NaLi5O6 (R32)

This crystal was built from LiO (P-6m2) by replacing 16.7% of the Li by Na in an ordered pattern.

Method
The geometry is from PBEsol (Quantum ESPRESSO, 40 Ry cutoff) under symmetry constraints. Values from the hybrid HSE06 (VASP), the machine-learned potential MACE-MPA-0+D3(BJ) and r2SCAN (VASP) follow a separate relaxation.

Computing times, on virtual CPUs of a shared Intel Xeon server
Method | k-points | One run
PBEsol (Quantum ESPRESSO) | 6×6×6 | 2.4 min on 1 CPU
r2SCAN (VASP) | 6×6×6 | not given
OFR2 (VASP) | 6×6×6 | not given
r2SCAN50 (VASP) | 3×3×3 | not given
HSE06 (VASP) | 3×3×3 | not given
RPA@r2SCAN (VASP) | n/a | not given
MACE-MPA-0+D3(BJ) | n/a | under 1 s on 1 CPU
One run is the wall time to compute the 12-atom cell from scratch, at fixed geometry with those k-points, plus any analysis of its bands, orbitals and charges, which differs between methods. Semilocal runs correct the energies, forces and stresses of r2SCAN50 (VASP) and HSE06 (VASP) for a coarse k-mesh, and a single run's time leaves them out. The RPA's time for a cell covers about twenty starts of its program, on the primitive cell and several k-meshes, which count as one run.

The HSE06 k-mesh is coarse, which can put its gap about 0.05 eV off.

Properties
Property | PBEsol | HSE06 | MACE-MPA-0+D3(BJ) | r2SCAN
Band gap (eV) | 1.76 | 4.12 | n/a | 2.32
Formation energy (eV/atom) | −1.315 | −1.320 | −1.478 | −1.455
Volume per atom (Å³) | 9.20 | 9.22 | 9.36 | 9.04
Harmonic-mean electron mass (m_e) | 0.716 | 0.671 | n/a | 0.704
Harmonic-mean hole mass (m_e) | 2.00 | 1.97 | n/a | 1.99

In PBEsol the gap is indirect; the valence edge is mainly O p; the conduction edge is mainly O p and O s. r2SCAN50 typically makes a semiconductor's gap 2.2 eV too wide. The hybrid r2SCAN50 in the program VASP disagrees on the band gap, giving 8.20 eV.

Stability
At 0 K, PBEsol finds it unstable against strain. The RPA's numerical error is about 5 meV per atom in a crystal with a clear gap and 15 in one without, or at times three times that, so it doesn't resolve smaller differences. In RPA@r2SCAN (VASP), at the PBEsol geometry and so with some strain energy, this crystal's formation energy from the elements is −1.474 eV/atom.

Structure
The crystal is trigonal (R32). Its primitive cell in fractional coordinates:
a, b, c = 5.138, 5.138, 5.138 Å; α, β, γ = 67.03°, 67.03°, 67.03°
Na 0 0 0
Li 0.3256 0.3256 0.3256
Li 0.6744 0.6744 0.6744
Li 0.201 0.5 0.799
Li 0.5 0.799 0.201
Li 0.799 0.201 0.5
O 0.4312 0.0658 0.6965
O 0.6965 0.4312 0.0658
O 0.0658 0.6965 0.4312
O 0.5688 0.3035 0.9342
O 0.9342 0.5688 0.3035
O 0.3035 0.9342 0.5688

Na has 6 O at 2.22 Å.